Relaxed structures: Sc4BS3

In Sc4BS3, every B atom was replaced by C or N. Each began in the structure of Sc4BS3, and the atoms and the lattice relaxed within its symmetry.

Sc4BS3 (Cmmm), relaxed in PBEsol (our DFT code):
{"group": "Cmmm", "cell": {"a": 7.266, "b": 10.177, "c": 3.575}, "sites": [["B", "2c", 0, 0.5, 0.5], ["S", "2d", 0, 0, 0.5], ["S", "4e", 0.25, 0.25, 0], ["Sc", "4g", 0.2269, 0.5, 0], ["Sc", "4j", 0, 0.2661, 0.5]]}

Sc4BS3 (Cmmm), relaxed in optB88-vdW (VASP):
{"group": "Cmmm", "cell": {"a": 7.353, "b": 10.302, "c": 3.617}, "sites": [["B", "2c", 0, 0.5, 0.5], ["S", "2d", 0, 0, 0.5], ["S", "4e", 0.25, 0.25, 0], ["Sc", "4g", 0.2249, 0.5, 0], ["Sc", "4j", 0, 0.268, 0.5]]}

Sc4BS3 (Cmmm), relaxed in TM (VASP):
{"group": "Cmmm", "cell": {"a": 7.335, "b": 10.281, "c": 3.603}, "sites": [["B", "2c", 0, 0.5, 0.5], ["S", "2d", 0, 0, 0.5], ["S", "4e", 0.25, 0.25, 0], ["Sc", "4g", 0.2253, 0.5, 0], ["Sc", "4j", 0, 0.2682, 0.5]]}

Sc4BS3 (Cmmm), relaxed in r2SCAN+rVV10 (our DFT code):
{"group": "Cmmm", "cell": {"a": 7.339, "b": 10.282, "c": 3.61}, "sites": [["B", "2c", 0, 0.5, 0.5], ["S", "2d", 0, 0, 0.5], ["S", "4e", 0.25, 0.25, 0], ["Sc", "4g", 0.2249, 0.5, 0], ["Sc", "4j", 0, 0.268, 0.5]]}

Sc4BS3 (Cmmm), relaxed in HSE06 (our DFT code):
{"group": "Cmmm", "cell": {"a": 7.34, "b": 10.291, "c": 3.609}, "sites": [["B", "2c", 0, 0.5, 0.5], ["S", "2d", 0, 0, 0.5], ["S", "4e", 0.25, 0.25, 0], ["Sc", "4g", 0.2235, 0.5, 0], ["Sc", "4j", 0, 0.2691, 0.5]]}

Sc4CS3 (Cmmm), relaxed in TM (VASP):
{"group": "Cmmm", "cell": {"a": 7.277, "b": 10.174, "c": 3.545}, "sites": [["C", "2c", 0, 0.5, 0.5], ["S", "2d", 0, 0, 0.5], ["S", "4e", 0.25, 0.25, 0], ["Sc", "4g", 0.2155, 0.5, 0], ["Sc", "4j", 0, 0.2724, 0.5]]}

Sc4CS3 (Cmmm), relaxed in r2SCAN+rVV10 (our DFT code):
{"group": "Cmmm", "cell": {"a": 7.268, "b": 10.171, "c": 3.545}, "sites": [["C", "2c", 0, 0.5, 0.5], ["S", "2d", 0, 0, 0.5], ["S", "4e", 0.25, 0.25, 0], ["Sc", "4g", 0.2157, 0.5, 0], ["Sc", "4j", 0, 0.2727, 0.5]]}

Sc4NS3 (Cmmm), relaxed in PBEsol (our DFT code):
{"group": "Cmmm", "cell": {"a": 7.166, "b": 10.009, "c": 3.48}, "sites": [["N", "2c", 0, 0.5, 0.5], ["S", "2d", 0, 0, 0.5], ["S", "4e", 0.25, 0.25, 0], ["Sc", "4g", 0.213, 0.5, 0], ["Sc", "4j", 0, 0.2752, 0.5]]}

Sc4NS3 (Cmmm), relaxed in optB88-vdW (VASP):
{"group": "Cmmm", "cell": {"a": 7.247, "b": 10.131, "c": 3.521}, "sites": [["N", "2c", 0, 0.5, 0.5], ["S", "2d", 0, 0, 0.5], ["S", "4e", 0.25, 0.25, 0], ["Sc", "4g", 0.2125, 0.5, 0], ["Sc", "4j", 0, 0.2763, 0.5]]}

Sc4NS3 (Cmmm), relaxed in TM (VASP):
{"group": "Cmmm", "cell": {"a": 7.231, "b": 10.107, "c": 3.512}, "sites": [["N", "2c", 0, 0.5, 0.5], ["S", "2d", 0, 0, 0.5], ["S", "4e", 0.25, 0.25, 0], ["Sc", "4g", 0.2128, 0.5, 0], ["Sc", "4j", 0, 0.2755, 0.5]]}

Sc4NS3 (Cmmm), relaxed in r2SCAN+rVV10 (our DFT code):
{"group": "Cmmm", "cell": {"a": 7.218, "b": 10.091, "c": 3.511}, "sites": [["N", "2c", 0, 0.5, 0.5], ["S", "2d", 0, 0, 0.5], ["S", "4e", 0.25, 0.25, 0], ["Sc", "4g", 0.2125, 0.5, 0], ["Sc", "4j", 0, 0.2759, 0.5]]}

Sc4NS3 (Cmmm), relaxed in HSE06 (our DFT code):
{"group": "Cmmm", "cell": {"a": 7.222, "b": 10.087, "c": 3.505}, "sites": [["N", "2c", 0, 0.5, 0.5], ["S", "2d", 0, 0, 0.5], ["S", "4e", 0.25, 0.25, 0], ["Sc", "4g", 0.2116, 0.5, 0], ["Sc", "4j", 0, 0.2768, 0.5]]}

Sc4NS3 (Cmmm), held on the lattice of Sc4BS3, relaxed in r2SCAN (our DFT code):
{"group": "Cmmm", "cell": {"a": 7.361, "b": 10.314, "c": 3.62}, "sites": [["N", "2c", 0, 0.5, 0.5], ["S", "2d", 0, 0, 0.5], ["S", "4e", 0.25, 0.25, 0], ["Sc", "4g", 0.2114, 0.5, 0], ["Sc", "4j", 0, 0.2792, 0.5]]}

Sc4NS3 (Cmmm), held on the lattice of Sc4BS3, relaxed in PBEsol (our DFT code):
{"group": "Cmmm", "cell": {"a": 7.266, "b": 10.177, "c": 3.575}, "sites": [["N", "2c", 0, 0.5, 0.5], ["S", "2d", 0, 0, 0.5], ["S", "4e", 0.25, 0.25, 0], ["Sc", "4g", 0.2121, 0.5, 0], ["Sc", "4j", 0, 0.2776, 0.5]]}

Sc4NS3 (Cmmm), held on the lattice of Sc4BS3, relaxed in TM (VASP):
{"group": "Cmmm", "cell": {"a": 7.337, "b": 10.279, "c": 3.603}, "sites": [["N", "2c", 0, 0.5, 0.5], ["S", "2d", 0, 0, 0.5], ["S", "4e", 0.25, 0.25, 0], ["Sc", "4g", 0.2118, 0.5, 0], ["Sc", "4j", 0, 0.2783, 0.5]]}

Sc4NS3 (Cmmm), held on the lattice of Sc4BS3, relaxed in r2SCAN+rVV10 (our DFT code):
{"group": "Cmmm", "cell": {"a": 7.339, "b": 10.282, "c": 3.61}, "sites": [["N", "2c", 0, 0.5, 0.5], ["S", "2d", 0, 0, 0.5], ["S", "4e", 0.25, 0.25, 0], ["Sc", "4g", 0.2115, 0.5, 0], ["Sc", "4j", 0, 0.2786, 0.5]]}

Sc4NS3 (Cmmm), held on the lattice of Sc4BS3, relaxed in HSE06 (our DFT code):
{"group": "Cmmm", "cell": {"a": 7.34, "b": 10.291, "c": 3.608}, "sites": [["N", "2c", 0, 0.5, 0.5], ["S", "2d", 0, 0, 0.5], ["S", "4e", 0.25, 0.25, 0], ["Sc", "4g", 0.2107, 0.5, 0], ["Sc", "4j", 0, 0.2801, 0.5]]}
